Relaxed structures: ZrTiNbN3

One point defect at a time was put into strained ZrTiNbN3: N vacancy (next to 4 Nb, 1 Ti and 1 Zr); N vacancy (next to 1 Nb, 4 Ti and 1 Zr); Nb-on-Ti antisite. The perfect cell has 30 atoms. Its lattice was held, and the atoms relaxed.

ZrTiNbN3 (I4mm), under -1% of biaxial strain in the (001) plane, relaxed in PBE (Quantum ESPRESSO):
{"group": "I4mm", "cell": {"a": 3.105, "c": 13.399}, "sites": [["N", "2a", 0, 0, 0.1657], ["N", "2a", 0, 0, 0.5027], ["N", "2a", 0, 0, 0.8311], ["Nb", "2a", 0, 0, 0.3257], ["Ti", "2a", 0, 0, 0.6739], ["Zr", "2a", 0, 0, 0.001]]}

A neutral N vacancy (next to 4 Nb, 1 Ti and 1 Zr) in ZrTiNbN3 (I4mm), under -1% of biaxial strain in the (001) plane, 30-atom cell, relaxed in PBE (Quantum ESPRESSO):
{"group": "I4", "cell": {"a": 6.944, "c": 13.399}, "sites": [["N", "2a", 0, 0, 0.5671], ["N", "2a", 0, 0, 0.9028], ["N", "8c", 0.0937, 0.2983, 0.7293], ["N", "8c", 0.1008, 0.3018, 0.4048], ["N", "8c", 0.1012, 0.3014, 0.0661], ["Nb", "2a", 0, 0, 0.7268], ["Nb", "8c", 0.0918, 0.2889, 0.2276], ["Ti", "2a", 0, 0, 0.0722], ["Ti", "8c", 0.1057, 0.3031, 0.5738], ["Zr", "2a", 0, 0, 0.3989], ["Zr", "8c", 0.102, 0.3011, 0.8986]]}

A neutral N vacancy (next to 1 Nb, 4 Ti and 1 Zr) in ZrTiNbN3 (I4mm), under -1% of biaxial strain in the (001) plane, 30-atom cell, relaxed in PBE (Quantum ESPRESSO):
{"group": "I4", "cell": {"a": 6.944, "c": 13.399}, "sites": [["N", "2a", 0, 0, 0.3036], ["N", "2a", 0, 0, 0.6292], ["N", "8c", 0.1003, 0.2993, 0.803], ["N", "8c", 0.1031, 0.2999, 0.4669], ["N", "8c", 0.1056, 0.2954, 0.1297], ["Nb", "2a", 0, 0, 0.1309], ["Nb", "8c", 0.0963, 0.3077, 0.627], ["Ti", "2a", 0, 0, 0.473], ["Ti", "8c", 0.1062, 0.3142, 0.9726], ["Zr", "2a", 0, 0, 0.7962], ["Zr", "8c", 0.1003, 0.3006, 0.3011]]}

A neutral Nb-on-Ti antisite in ZrTiNbN3 (I4mm), under -1% of biaxial strain in the (001) plane, 30-atom cell, relaxed in PBE (Quantum ESPRESSO):
{"group": "I4", "cell": {"a": 6.944, "c": 13.399}, "sites": [["N", "2a", 0, 0, 0.2379], ["N", "2a", 0, 0, 0.5674], ["N", "2a", 0, 0, 0.9014], ["N", "8c", 0.0991, 0.3011, 0.7308], ["N", "8c", 0.1003, 0.3001, 0.402], ["N", "8c", 0.1027, 0.3069, 0.065], ["Nb", "2a", 0, 0, 0.0739], ["Nb", "2a", 0, 0, 0.7254], ["Nb", "8c", 0.1011, 0.2993, 0.2255], ["Ti", "8c", 0.1046, 0.3028, 0.574], ["Zr", "2a", 0, 0, 0.4057], ["Zr", "8c", 0.1007, 0.3007, 0.8999]]}
